Relaxed structures: PtNiGe

One point defect at a time was put into PtNiGe: Ni vacancy; Ni-on-Ge antisite. The perfect cell has 24 atoms. Its lattice was held, and the atoms relaxed.

PtNiGe (P4/nmm), relaxed in PBEsol:
{"group": "P4/nmm", "origin": 2, "cell": {"a": 3.619, "c": 6.145}, "sites": [["Ge", "2c", 0.25, 0.25, 0.7532], ["Ni", "2a", 0.25, 0.75, 0], ["Pt", "2c", 0.25, 0.25, 0.3573]]}

A neutral Ni vacancy in PtNiGe (P4/nmm), 24-atom cell, relaxed in PBEsol:
{"group": "I-4m2", "cell": {"a": 7.237, "c": 12.29}, "sites": [["Ge", "8i", 0, 0.2379, 0.6211], ["Ge", "8i", 0, 0.2504, 0.123], ["Ni", "2a", 0, 0, 0], ["Ni", "4f", 0, 0.5, 0.5028], ["Ni", "8g", 0.2473, 0.2473, 0.5], ["Pt", "8i", 0, 0.2492, 0.3223], ["Pt", "8i", 0, 0.254, 0.8209]]}

A neutral Ni-on-Ge antisite in PtNiGe (P4/nmm), 24-atom cell, spin-polarized, relaxed in PBEsol:
{"group": "I4mm", "cell": {"a": 7.237, "c": 12.29}, "sites": [["Ge", "2a", 0, 0, 0.8756], ["Ge", "4b", 0, 0.5, 0.3767], ["Ge", "8c", 0.2497, 0.2497, 0.1255], ["Ni", "2a", 0, 0, 0.3685], ["Ni", "8d", 0, 0.2469, 0.5006], ["Ni", "8d", 0, 0.251, 0.9998], ["Pt", "2a", 0, 0, 0.1689], ["Pt", "2a", 0, 0, 0.6771], ["Pt", "4b", 0, 0.5, 0.1779], ["Pt", "8c", 0.2487, 0.2487, 0.3243]]}
